Relaxed structures: Pb5Ge4Si7

Shear strain was applied to Pb5Ge4Si7 between [010] and [001]. The strain is the decrease of the right angle between them, in hundredths of a radian. Indices refer to the conventional cell of the ordered crystal (Pm). Only the atoms relaxed in the strained cells.

Pb5Ge4Si7 (Pm), +1.8% shear strain between [010] and [001], relaxed in r2SCAN (VASP):
16
Lattice="-0.0039 -0.4454 7.055 -4.0041 -0.036 0 -0.1322 -14.6887 0.0154" pbc="T T T"
Si -4.049 -6.993 0.966
Si -2.079 -10.129 1.229
Pb -4.031 -4.384 1.302
Ge -0.168 -14.63 1.496
Si -2.043 -7.855 2.019
Pb -4.099 -11.893 2.237
Si -2.033 -3.256 2.536
Si -2.034 -0.881 2.607
Si -2.049 -7.081 4.347
Ge -2.045 -4.636 4.435
Pb -2.103 -12.125 4.619
Ge -2.175 -14.841 4.979
Ge -4.048 -7.829 5.564
Pb -0.047 -3.499 5.808
Si -0.036 -0.872 6.119
Pb -4.087 -10.492 6.299

Pb5Ge4Si7 (Pm), +1.8% shear strain between [010] and [001], relaxed in PBEsol (VASP):
16
Lattice="-0.0039 -0.4381 7.0077 -3.9841 -0.036 0 -0.1316 -14.6862 0.0002" pbc="T T T"
Si -4.027 -7.027 0.949
Si -2.076 -10.147 1.217
Pb -4.012 -4.419 1.317
Ge -0.165 -14.62 1.465
Si -2.031 -7.878 2.004
Pb -4.079 -11.906 2.194
Si -2.028 -3.224 2.518
Si -2.021 -0.855 2.59
Si -2.038 -7.073 4.301
Ge -2.032 -4.637 4.396
Pb -2.091 -12.093 4.567
Ge -2.163 -14.807 4.93
Ge -4.026 -7.815 5.509
Pb -0.046 -3.486 5.784
Si -0.034 -0.858 6.074
Pb -4.074 -10.472 6.249

Pb5Ge4Si7 (Pm), +3.6% shear strain between [010] and [001], relaxed in r2SCAN (VASP):
16
Lattice="-0.0079 -0.4454 7.055 -4.0041 -0.0721 0.0001 -0.2644 -14.6887 0.0154" pbc="T T T"
Si -4.096 -7.026 0.964
Si -2.158 -10.142 1.229
Pb -4.06 -4.418 1.303
Ge -0.332 -14.634 1.497
Si -2.086 -7.869 2.017
Pb -4.197 -11.933 2.235
Si -2.067 -3.275 2.538
Si -2.063 -0.902 2.608
Si -2.097 -7.099 4.346
Ge -2.088 -4.655 4.436
Pb -2.205 -12.146 4.618
Ge -2.344 -14.859 4.98
Ge -4.092 -7.864 5.563
Pb -0.092 -3.5 5.809
Si -0.067 -0.873 6.12
Pb -4.172 -10.526 6.301

Pb5Ge4Si7 (Pm), +3.6% shear strain between [010] and [001], relaxed in PBEsol (VASP):
16
Lattice="-0.0078 -0.4381 7.0077 -3.9841 -0.0721 0 -0.2631 -14.6862 0.0002" pbc="T T T"
Si -4.071 -7.061 0.948
Si -2.161 -10.161 1.219
Pb -4.043 -4.454 1.318
Ge -0.327 -14.623 1.465
Si -2.071 -7.893 2.003
Pb -4.176 -11.947 2.191
Si -2.066 -3.243 2.518
Si -2.048 -0.875 2.59
Si -2.085 -7.09 4.301
Ge -2.07 -4.656 4.397
Pb -2.192 -12.113 4.567
Ge -2.329 -14.825 4.929
Ge -4.069 -7.851 5.509
Pb -0.09 -3.486 5.785
Si -0.063 -0.859 6.073
Pb -4.164 -10.506 6.251

Pb5Ge4Si7 (Pm), +5.4% shear strain between [010] and [001], relaxed in r2SCAN (VASP):
16
Lattice="-0.0118 -0.4454 7.055 -4.0041 -0.1081 0.0001 -0.3966 -14.6887 0.0154" pbc="T T T"
Si -4.136 -7.057 0.963
Si -2.231 -10.152 1.228
Pb -4.09 -4.451 1.303
Ge -0.505 -14.638 1.498
Si -2.123 -7.881 2.015
Pb -4.292 -11.976 2.232
Si -2.103 -3.296 2.54
Si -2.099 -0.924 2.609
Si -2.139 -7.116 4.345
Ge -2.13 -4.674 4.437
Pb -2.305 -12.171 4.618
Ge -2.522 -14.88 4.98
Ge -4.131 -7.898 5.563
Pb -0.139 -3.5 5.808
Si -0.108 -0.874 6.121
Pb -4.25 -10.558 6.304

Pb5Ge4Si7 (Pm), +5.4% shear strain between [010] and [001], relaxed in PBEsol (VASP):
16
Lattice="-0.0118 -0.4381 7.0077 -3.9841 -0.1081 0 -0.3947 -14.6862 0.0002" pbc="T T T"
Si -4.107 -7.093 0.947
Si -2.241 -10.17 1.221
Pb -4.082 -4.488 1.317
Ge -0.504 -14.627 1.466
Si -2.103 -7.905 2.001
Pb -4.271 -11.989 2.188
Si -2.113 -3.263 2.52
Si -2.089 -0.897 2.59
Si -2.122 -7.108 4.3
Ge -2.095 -4.675 4.398
Pb -2.291 -12.138 4.567
Ge -2.512 -14.845 4.929
Ge -4.102 -7.886 5.509
Pb -0.122 -3.485 5.784
Si -0.108 -0.859 6.073
Pb -4.249 -10.539 6.254
